Relaxed structures: Mg3FeO4

In Mg3FeO4, every Fe atom was replaced by Mn or Cu. Each began in the structure of Mg3FeO4, and the atoms and the lattice relaxed within its symmetry.

Mg3FeO4 (Pm-3m), spin-polarized, not the ground state, relaxed in LDA (our DFT code):
{"group": "Pm-3m", "cell": {"a": 4.171}, "sites": [["Fe", "1a", 0, 0, 0], ["Mg", "3c", 0, 0.5, 0.5], ["O", "1b", 0.5, 0.5, 0.5], ["O", "3d", 0, 0, 0.5]]}

Mg3FeO4 (Pm-3m), spin-polarized, not the ground state, relaxed in r2SCAN+rVV10 (our DFT code):
{"group": "Pm-3m", "cell": {"a": 4.222}, "sites": [["Fe", "1a", 0, 0, 0], ["Mg", "3c", 0, 0.5, 0.5], ["O", "1b", 0.5, 0.5, 0.5], ["O", "3d", 0, 0, 0.5]]}

Mg3MnO4 (Pm-3m), spin-polarized, relaxed in r2SCAN (our DFT code):
{"group": "Pm-3m", "cell": {"a": 4.271}, "sites": [["Mg", "3c", 0, 0.5, 0.5], ["Mn", "1a", 0, 0, 0], ["O", "1b", 0.5, 0.5, 0.5], ["O", "3d", 0, 0, 0.5]]}

Mg3MnO4 (Pm-3m), spin-polarized, relaxed in LDA (our DFT code):
{"group": "Pm-3m", "cell": {"a": 4.208}, "sites": [["Mg", "3c", 0, 0.5, 0.5], ["Mn", "1a", 0, 0, 0], ["O", "1b", 0.5, 0.5, 0.5], ["O", "3d", 0, 0, 0.5]]}

Mg3MnO4 (Pm-3m), spin-polarized, relaxed in r2SCAN+rVV10 (our DFT code):
{"group": "Pm-3m", "cell": {"a": 4.26}, "sites": [["Mg", "3c", 0, 0.5, 0.5], ["Mn", "1a", 0, 0, 0], ["O", "1b", 0.5, 0.5, 0.5], ["O", "3d", 0, 0, 0.5]]}

Mg3MnO4 (Pm-3m), spin-polarized, relaxed in HSE06 (our DFT code):
{"group": "Pm-3m", "cell": {"a": 4.271}, "sites": [["Mg", "3c", 0, 0.5, 0.5], ["Mn", "1a", 0, 0, 0], ["O", "1b", 0.5, 0.5, 0.5], ["O", "3d", 0, 0, 0.5]]}

Mg3MnO4 (Pm-3m), spin-polarized, relaxed in r2SCANh (our DFT code):
{"group": "Pm-3m", "cell": {"a": 4.262}, "sites": [["Mg", "3c", 0, 0.5, 0.5], ["Mn", "1a", 0, 0, 0], ["O", "1b", 0.5, 0.5, 0.5], ["O", "3d", 0, 0, 0.5]]}

Mg3CuO4 (Pm-3m), relaxed in LDA (our DFT code):
{"group": "Pm-3m", "cell": {"a": 4.147}, "sites": [["Cu", "1a", 0, 0, 0], ["Mg", "3c", 0, 0.5, 0.5], ["O", "1b", 0.5, 0.5, 0.5], ["O", "3d", 0, 0, 0.5]]}

Mg3CuO4 (Pm-3m), relaxed in r2SCAN+rVV10 (our DFT code):
{"group": "Pm-3m", "cell": {"a": 4.188}, "sites": [["Cu", "1a", 0, 0, 0], ["Mg", "3c", 0, 0.5, 0.5], ["O", "1b", 0.5, 0.5, 0.5], ["O", "3d", 0, 0, 0.5]]}

Mg3CuO4 (Pm-3m), relaxed in mBEEF (VASP):
{"group": "Pm-3m", "cell": {"a": 4.196}, "sites": [["Cu", "1a", 0, 0, 0], ["Mg", "3c", 0, 0.5, 0.5], ["O", "1b", 0.5, 0.5, 0.5], ["O", "3d", 0, 0, 0.5]]}

Mg3CuO4 (Pm-3m), relaxed in HSE06 (our DFT code):
{"group": "Pm-3m", "cell": {"a": 4.198}, "sites": [["Cu", "1a", 0, 0, 0], ["Mg", "3c", 0, 0.5, 0.5], ["O", "1b", 0.5, 0.5, 0.5], ["O", "3d", 0, 0, 0.5]]}
